Orthorhombic LaSi3 from first principles

This crystal was modelled from LaAl3 (Pmmn) by replacing Al by Si.

Method
r2SCAN: meta-GGA DFT (our DFT code), gave the structure
HSE06: hybrid DFT (our DFT code), relaxed for itself
PBEsol: plane-wave DFT (our DFT code), relaxed for itself
SOGGA: plane-wave DFT (VASP), relaxed for itself

Computing times, on virtual CPUs of a shared AMD EPYC server
Method | k-points | One run
r2SCAN (our DFT code) | 8×6×6 | 52 s on 1 CPU
PBEsol (our DFT code) | 8×6×6 | 39 s on 1 CPU
SOGGA (VASP) | 8×6×6 | not given
r2SCAN+SOC (our DFT code) | 8×6×6 | 1.8 min on 1 CPU
HSE06 (our DFT code) | 7×5×5 | 72 s on 2 CPUs
HSE12s (our DFT code) | 7×5×5 | 92 s on 2 CPUs
One run is the wall time to compute the 8-atom cell from scratch, at fixed geometry with those k-points, plus any analysis of its bands, orbitals and charges, which differs between methods.

A machine-learned potential finds that this structure, once disturbed, distorts and gains at least 23 meV per atom. HSE06 tends to make a metal's bands too wide and its moments too large, so a GGA is often nearer to measurement. SOGGA is a GGA for solids, which keeps the gradient expansion to second order. The density of states is a broadened average over interpolated bands, and can be 20% or more from the value at the Fermi level itself.

Structure
The crystal is orthorhombic (Pmmn). Its primitive cell in extended XYZ format, in Å:
8
Lattice="4.5497 0 0 0 6.0207 0 0 0 5.7393" pbc="T T T"
Si 0 3.01 1.747
Si 2.275 0 3.992
Si 0 4.757 3.523
Si 2.275 4.274 2.217
Si 0 1.264 3.523
Si 2.275 1.747 2.217
La 0 0 0.63
La 2.275 3.01 5.11

Stability
At 0 K, PBEsol finds almost no stiffness against one strain, though HSE06 finds no imaginary vibration at the zone centre.

Properties
Formation energy (eV/atom): r2SCAN gives −0.251, HSE06 gives −0.256, PBEsol gives −0.369, SOGGA gives −0.453
Volume per atom (Å³): r2SCAN gives 19.65, HSE06 gives 19.50, PBEsol gives 18.99, SOGGA gives 18.66
Density of states at E_F (states/eV per atom): r2SCAN gives 0.42, HSE06 gives 0.44, PBEsol gives 0.47, SOGGA gives 0.47
Highest phonon at Γ (cm⁻¹): HSE06 gives 317, PBEsol gives 333

It has no band gap in r2SCAN, and the states at the Fermi level are mainly Si p and La d. It has none in HSE06 or HSE12s either. The machine-learned potential PET-OMAD-S has no result, as it relaxes the crystal to another structure.